Relaxed structures: TaSi2

Films of TaSi2 with (0001) faces were cut to different thicknesses. Each has the bulk's composition, and bare surfaces. The in-plane lattice was held at the bulk's, and all atoms relaxed.

The (0001) surface of TaSi2 (P6222), 4.4 Å film, relaxed in PBE (GPAW):
6
Lattice="4.8112 0 0 -2.4056 4.1667 0 0 0 15.1984" pbc="T T F"
Si -0.135 1.311 6.395
Si 2.541 2.856 6.395
Ta 2.406 0 6.741
Ta 1.203 2.083 8.457
Si 3.743 0.772 8.803
Si -1.338 3.394 8.803
